Computed properties of InAg7S4 (C2/m)

This crystal was built from InCu7O4 (C2/m; itself made from Cu2O by substitution) by replacing Cu by Ag, then replacing O by S.

Method
PBEsol: plane-wave DFT (VASP), gave the structure
r2SCAN+rVV10: meta-GGA DFT (VASP), at the PBEsol geometry
RPBE+D3: plane-wave DFT (GPAW), at the PBEsol geometry

Computing times, on virtual CPUs of a shared server
Method | k-points | One run
PBEsol (VASP) | 4×4×2 | not given
RPBE+D3 (GPAW) | 4×4×2 | 2.6 min on 6 CPUs
r2SCAN+rVV10 (VASP) | 4×4×2 | not given
One run is the wall time to compute the 12-atom cell from scratch, at fixed geometry with those k-points, plus any analysis of its bands, orbitals and charges, which differs between methods.

The cell's proportions changed by 29% as it relaxed. A machine-learned potential finds that this structure, once disturbed, distorts and gains at least 7 meV per atom. The formation energy's elemental references include the S8 molecule.

Structure
The crystal is monoclinic (C2/m). Its primitive cell in fractional coordinates:
a, b, c = 5.452, 5.452, 11.15 Å; α, β, γ = 68.69°, 68.69°, 70.35°
S 0.2127 0.2127 0.6333
S 0.7956 0.7956 0.9084
S 0.2044 0.2044 0.0916
S 0.7873 0.7873 0.3667
Ag 0.5068 0.0246 0.7698
Ag 0.0246 0.5068 0.7698
Ag 0.5 0.5 0.5
Ag 0.4932 0.9754 0.2302
Ag 0.9754 0.4932 0.2302
Ag 0.5 0.5 0
Ag 0 0 0
In 0 0 0.5

Properties
Property | Method and value
Band gap (eV) | PBEsol gives 0.57, r2SCAN+rVV10 gives 0.74, RPBE+D3 gives 0.65
Formation energy (eV/atom) | PBEsol gives −0.012
Volume per atom (Å³) | PBEsol gives 23.30
Harmonic-mean electron mass (m_e) | PBEsol gives 0.184

In PBEsol the gap is indirect; the valence edge is mainly Ag d, S p and In s; the conduction edge is mainly Ag p and In p. Local-orbital LDA in the program SIESTA disagrees on the band gap, giving 0.25 eV. The machine-learned potential MACE-MPA-0 has no result, as it relaxes the crystal to another structure.

Stability
At 0 K, PBEsol finds no imaginary vibration at the zone centre.